Relaxed structures: MnGeO2

In MnGeO2, every Mn atom was replaced by Mg, Fe, Co or Cd. Each began in the structure of MnGeO2, and the atoms and the lattice relaxed within its symmetry.

MgGeO2 (Cm), relaxed in r2SCAN+rVV10 (VASP):
{"group": "Cm", "cell": {"a": 14.728, "b": 3.049, "c": 4.661, "beta": 90.02}, "sites": [["Ge", "2a", 0.1071, 0.5, 0.506], ["Ge", "2a", 0.393, 0, 0.0062], ["Mg", "2a", 0.1793, 0, 0.0222], ["Mg", "2a", 0.3207, 0.5, 0.5222], ["O", "2a", 0.0673, 0, 0.2983], ["O", "2a", 0.2124, 0.5, 0.2701], ["O", "2a", 0.2876, 0, 0.7701], ["O", "2a", 0.4327, 0.5, 0.7985]]}

MgGeO2 (started in Cm), relaxed in rev-vdW-DF2 (VASP) (doubtful: it relaxed to a cell whose proportions differ from the given one's by over 8%):
{"group": "Cmc2_1", "cell": {"a": 3.097, "b": 14.883, "c": 4.722}, "sites": [["Ge", "4a", 0, 0.3939, 0.9953], ["Mg", "4a", 0, 0.1813, 0.9707], ["O", "4a", 0, 0.0684, 0.7083], ["O", "4a", 0, 0.2866, 0.2289]]}

FeGeO2 (Cm), spin-polarized, unstable to distortion according to a learned potential, relaxed in rev-vdW-DF2 (VASP):
{"group": "Cm", "cell": {"a": 14.637, "b": 2.912, "c": 4.505, "beta": 90.07}, "sites": [["Fe", "2a", 0.1711, 0, 0.011], ["Fe", "2a", 0.3289, 0.5, 0.5116], ["Ge", "2a", 0.1065, 0.5, 0.4634], ["Ge", "2a", 0.3935, 0, 0.9644], ["O", "2a", 0.0656, 0, 0.7155], ["O", "2a", 0.216, 0.5, 0.7117], ["O", "2a", 0.284, 0, 0.212], ["O", "2a", 0.4344, 0.5, 0.2166]]}

CoGeO2 (Cm), spin-polarized, not the ground state, unstable to distortion according to a learned potential, relaxed in rev-vdW-DF2 (VASP):
{"group": "Cm", "cell": {"a": 14.588, "b": 2.835, "c": 4.236, "beta": 90.0}, "sites": [["Co", "2a", 0.169, 0, 0.0185], ["Co", "2a", 0.3311, 0.5, 0.5187], ["Ge", "2a", 0.1138, 0.5, 0.4467], ["Ge", "2a", 0.3862, 0, 0.9468], ["O", "2a", 0.0661, 0, 0.7017], ["O", "2a", 0.2157, 0.5, 0.736], ["O", "2a", 0.2843, 0, 0.2361], ["O", "2a", 0.4339, 0.5, 0.2019]]}

CdGeO2 (started in Cm), unstable to distortion according to a learned potential, relaxed in rev-vdW-DF2 (VASP) (doubtful: it relaxed to a cell whose proportions differ from the given one's by over 8%):
{"group": "Cmc2_1", "cell": {"a": 3.072, "b": 13.362, "c": 5.429}, "sites": [["Cd", "4a", 0, 0.1506, 0.0486], ["Ge", "4a", 0, 0.3992, 0.9963], ["O", "4a", 0, 0.0284, 0.6085], ["O", "4a", 0, 0.3074, 0.2497]]}

CoGeO2 (started in Cm), held on the lattice of MnGeO2, spin-polarized, relaxed in rev-vdW-DF2 (VASP):
{"group": "Cmc2_1", "cell": {"a": 3.091, "b": 14.977, "c": 4.67}, "sites": [["Co", "4a", 0, 0.1774, 0.9957], ["Ge", "4a", 0, 0.3843, 0.9747], ["O", "4a", 0, 0.0778, 0.6968], ["O", "4a", 0, 0.2814, 0.236]]}
